BaLiCuSi (R3m)

BaLiCuSi was modelled from BaPdCuSi (R3m) by replacing Pd by Li.

How was it computed?
We optimised the atoms and lattice with plane-wave r2SCAN in our DFT code, keeping the symmetry. For comparison we relaxed it with PBEsol (our DFT code).

Computing times, on virtual CPUs of a shared AMD EPYC server
Method | k-points | One run
r2SCAN (our DFT code) | 10×10×10 | 55 s on 1 CPU
PBEsol (our DFT code) | 10×10×10 | 41 s on 1 CPU
MS-B86bl (VASP) | 10×10×10 | not given
r2SCAN+SOC (our DFT code) | 10×10×10 | 2.1 min on 1 CPU
HSE06 (our DFT code) | 8×8×8 | 53 s on 4 CPUs
HISS+SOC (our DFT code) | 8×8×8 | 4.8 min on 12 CPUs
One run is the wall time to compute the 4-atom cell from scratch, at fixed geometry with those k-points, plus any analysis of its bands, orbitals and charges, which differs between methods.

The plasma energy is the unscreened one, from the bands' slopes on the Fermi surface, which was sampled on a fine grid of its own, and not on the k-mesh. It is not the plasmon's energy, which is shifted by transitions between bands. Among metals that have been measured, Drude fits to optical data mostly come within 10% of such values for simple and noble metals. They are up to about 40% lower for transition metals and their compounds, and lower still for strongly correlated ones. The mean over directions is a root mean square, and can be far from the value in any one direction: here the values in the basal plane and along c differ by a factor of up to 1.7. The resistivity is only the part that phonons cause in a perfect, ordered crystal, by the Boltzmann equation with harmonic phonons and no thermal expansion. In tests, half of 74 compounds measured 1.1 to 2 times r2SCAN's value, or 1.2 to 2.1 times PBEsol's, in part from their defects. A quarter measured more, carbides often several times as much, and a few about a third less than was computed. The mean over directions is the inverse of the mean conductivity, and is near a polycrystal's value.

Where are the atoms?
The crystal is trigonal (R3m). Its primitive cell in POSCAR format:
BaLiCuSi
1.0
2.1533 3.7296 0
-2.1533 3.7296 0
0 -2.4864 5.5272
Si Cu Li Ba
1 1 1 1
Direct
0.5092 0.5092 0.5275
0.1837 0.1837 0.551
0.8088 0.8088 0.4264
0.9925 0.9925 0.9774

What does the calculation predict?
Property | r2SCAN | PBEsol
Formation energy (eV/atom) | −0.324 | −0.301
Volume per atom (Å³) | 22.19 | 21.45
Resistivity from phonons at 300 K (mean over directions), in μΩ cm | 37.9 | 38.2
Drude plasma energy (mean over directions), in eV | 3.26 | 3.46

It has no band gap in r2SCAN. It has none in HSE06 or HISS+SOC either.

What is known of its stability?
At 0 K, r2SCAN finds no imaginary vibration in a supercell of 256 atoms.